Relaxed structures: Sc3Ni8In

One point defect at a time was put into Sc3Ni8In: Sc vacancy (next to 12 Ni and 4 Sc); Ni vacancy (site 1 of 4). The perfect cell has 36 atoms. Its lattice was held, and the atoms relaxed.

Sc3Ni8In (P3m1), relaxed in PBEsol:
{"group": "P3m1", "cell": {"a": 4.821, "c": 7.865}, "sites": [["In", "1c", "2/3", "1/3", 0.8872], ["Ni", "1b", "1/3", "2/3", 0.4399], ["Ni", "1b", "1/3", "2/3", 0.9439], ["Ni", "3d", 0.1659, 0.3318, 0.6913], ["Ni", "3d", 0.5016, 0.0031, 0.1959], ["Sc", "1a", 0, 0, 0.0003], ["Sc", "1a", 0, 0, 0.3788], ["Sc", "1c", "2/3", "1/3", 0.5217]]}

Sc3Ni8In (P3m1), relaxed in r2SCAN+rVV10:
{"group": "P3m1", "cell": {"a": 4.828, "c": 7.881}, "sites": [["In", "1b", "1/3", "2/3", 0.1127], ["Ni", "1c", "2/3", "1/3", 0.0562], ["Ni", "1c", "2/3", "1/3", 0.5604], ["Ni", "3d", 0.0028, 0.5014, 0.8043], ["Ni", "3d", 0.3324, 0.1662, 0.3084], ["Sc", "1a", 0, 0, 0.6211], ["Sc", "1a", 0, 0, 0.9999], ["Sc", "1b", "1/3", "2/3", 0.4782]]}

A neutral Sc vacancy (next to 12 Ni and 4 Sc) in Sc3Ni8In (P3m1), 36-atom cell, relaxed in r2SCAN:
{"group": "P31m", "cell": {"a": 8.391, "c": 7.909}, "sites": [["In", "3c", 0, 0.3299, 0.1207], ["Ni", "3c", 0, 0.4962, 0.8054], ["Ni", "3c", 0, 0.6569, 0.5605], ["Ni", "3c", 0, 0.6623, 0.0552], ["Ni", "3c", 0, 0.8338, 0.2959], ["Ni", "6d", 0.1666, 0.6646, 0.3104], ["Ni", "6d", 0.1706, 0.3415, 0.8064], ["Sc", "1a", 0, 0, 0.9558], ["Sc", "2b", "1/3", "2/3", 0.6119], ["Sc", "2b", "1/3", "2/3", 0.9985], ["Sc", "3c", 0, 0.2912, 0.4959]]}

A neutral Sc vacancy (next to 12 Ni and 4 Sc) in Sc3Ni8In (P3m1), 36-atom cell, relaxed in PBEsol:
{"group": "P31m", "cell": {"a": 8.35, "c": 7.865}, "sites": [["In", "3c", 0, 0.3298, 0.8795], ["Ni", "3c", 0, 0.4962, 0.1946], ["Ni", "3c", 0, 0.6577, 0.44], ["Ni", "3c", 0, 0.6625, 0.9448], ["Ni", "3c", 0, 0.8338, 0.7029], ["Ni", "6d", 0.1668, 0.6643, 0.6897], ["Ni", "6d", 0.1701, 0.341, 0.1938], ["Sc", "1a", 0, 0, 0.0444], ["Sc", "2b", "1/3", "2/3", 0.0018], ["Sc", "2b", "1/3", "2/3", 0.3876], ["Sc", "3c", 0, 0.2928, 0.5041]]}

A neutral Sc vacancy (next to 12 Ni and 4 Sc) in Sc3Ni8In (P3m1), 36-atom cell, relaxed in r2SCAN+rVV10:
{"group": "P31m", "cell": {"a": 8.362, "c": 7.881}, "sites": [["In", "3c", 0, 0.33, 0.8794], ["Ni", "3c", 0, 0.4962, 0.1945], ["Ni", "3c", 0, 0.6572, 0.4396], ["Ni", "3c", 0, 0.6626, 0.9447], ["Ni", "3c", 0, 0.8338, 0.7039], ["Ni", "6d", 0.1665, 0.6643, 0.6897], ["Ni", "6d", 0.1704, 0.3412, 0.1937], ["Sc", "1a", 0, 0, 0.0442], ["Sc", "2b", "1/3", "2/3", 0.0016], ["Sc", "2b", "1/3", "2/3", 0.3879], ["Sc", "3c", 0, 0.2919, 0.5041]]}

A neutral Ni vacancy (site 1 of 4) in Sc3Ni8In (P3m1), 36-atom cell, relaxed in r2SCAN:
{"group": "P31m", "cell": {"a": 8.391, "c": 7.909}, "sites": [["In", "3c", 0, 0.6647, 0.1117], ["Ni", "1a", 0, 0, 0.0535], ["Ni", "2b", "1/3", "2/3", 0.0568], ["Ni", "2b", "1/3", "2/3", 0.5612], ["Ni", "3c", 0, 0.1656, 0.3069], ["Ni", "3c", 0, 0.8343, 0.7996], ["Ni", "6d", 0.1653, 0.6681, 0.8038], ["Ni", "6d", 0.1662, 0.4983, 0.3108], ["Sc", "3c", 0, 0.3315, 0.6231], ["Sc", "3c", 0, 0.3319, 0.002], ["Sc", "3c", 0, 0.6632, 0.4772]]}

A neutral Ni vacancy (site 1 of 4) in Sc3Ni8In (P3m1), 36-atom cell, relaxed in PBEsol:
{"group": "P31m", "cell": {"a": 8.35, "c": 7.865}, "sites": [["In", "3c", 0, 0.6649, 0.888], ["Ni", "1a", 0, 0, 0.9467], ["Ni", "2b", "1/3", "2/3", 0.4391], ["Ni", "2b", "1/3", "2/3", 0.9433], ["Ni", "3c", 0, 0.1658, 0.6919], ["Ni", "3c", 0, 0.8343, 0.202], ["Ni", "6d", 0.1651, 0.6682, 0.1961], ["Ni", "6d", 0.1659, 0.4981, 0.6891], ["Sc", "3c", 0, 0.3318, 0.9983], ["Sc", "3c", 0, 0.332, 0.377], ["Sc", "3c", 0, 0.6637, 0.5221]]}

A neutral Ni vacancy (site 1 of 4) in Sc3Ni8In (P3m1), 36-atom cell, relaxed in r2SCAN+rVV10:
{"group": "P31m", "cell": {"a": 8.362, "c": 7.881}, "sites": [["In", "3c", 0, 0.6648, 0.888], ["Ni", "1a", 0, 0, 0.9463], ["Ni", "2b", "1/3", "2/3", 0.4389], ["Ni", "2b", "1/3", "2/3", 0.9433], ["Ni", "3c", 0, 0.1656, 0.6925], ["Ni", "3c", 0, 0.8343, 0.2006], ["Ni", "6d", 0.1652, 0.6681, 0.1961], ["Ni", "6d", 0.1662, 0.4983, 0.6895], ["Sc", "3c", 0, 0.3314, 0.3771], ["Sc", "3c", 0, 0.332, 0.9983], ["Sc", "3c", 0, 0.6634, 0.5224]]}
